Relaxed structures: TaAlB4

In TaAlB4, every Al atom was replaced by Zn, Ga or In. Each began in the structure of TaAlB4, and the atoms and the lattice relaxed within its symmetry.

TaZnB4 (Pmmm), held on the lattice of TaAlB4, relaxed in PBE:
{"group": "Pmmm", "cell": {"a": 3.035, "b": 3.318, "c": 5.275}, "sites": [["B", "2r", 0, 0.5, 0.3311], ["B", "2t", 0.5, 0.5, 0.1648], ["Ta", "1d", 0.5, 0, 0.5], ["Zn", "1a", 0, 0, 0]]}
